NbRuSi (Pnma)

NbRuSi was derived from TiRuSi (Pnma) by replacing Ti by Nb.

How was it computed?
The geometry is from r2SCAN (VASP, 500 eV cutoff) under symmetry constraints. Values from PBEsol (VASP), the machine-learned potential PET-OMat-S and BEEF-vdW (VASP) follow a separate relaxation.

Computing times, on virtual CPUs of a shared Intel Xeon server
Method | k-points | One run
r2SCAN (VASP) | 5×8×4 | 2.9 min on 4 CPUs
PBEsol (VASP) | 5×8×4 | 3 min on 2 CPUs
BEEF-vdW (VASP) | 5×8×4 | 4.3 min on 2 CPUs
PET-OMat-S | n/a | under 1 s on 1 CPU
One run is the wall time to compute the 12-atom cell from scratch, at fixed geometry with those k-points, plus any analysis of its bands, orbitals and charges, which differs between methods.

BEEF-vdW is a GGA with nonlocal correlation for dispersion forces, fitted with surface chemistry in mind. The density of states is a broadened average over interpolated bands, and can be 20% or more from the value at the Fermi level itself.

Where are the atoms?
data_NbRuSi
_symmetry_space_group_name_H-M 'Pnma'
_symmetry_Int_Tables_number 62
_cell_length_a 6.347
_cell_length_b 3.842
_cell_length_c 7.259
_cell_angle_alpha 90
_cell_angle_beta 90
_cell_angle_gamma 90
loop_
_atom_site_label
_atom_site_fract_x
_atom_site_fract_y
_atom_site_fract_z
Si1 0.2749 0.25 0.121
Nb1 0.0196 0.25 0.8174
Ru1 0.151 0.25 0.4363

What does the calculation predict?
Method | Formation energy (eV/atom) | Volume per atom (Å³) | Bulk modulus (GPa) | Density of states within 0.4 eV of E_F (states/eV per atom)
r2SCAN | −0.733 | 14.75 | n/a | 0.62
PBEsol | −0.722 | 14.53 | n/a | 0.68
PET-OMat-S | −0.668 | 15.01 | 218 | n/a
BEEF-vdW | −0.676 | 14.95 | n/a | 0.71

It has no band gap in r2SCAN, and the states at the Fermi level are mainly Ru d and Nb d.

What is known of its stability?
At 0 K, PET-OMat-S finds no imaginary vibration in a supercell of 48 atoms.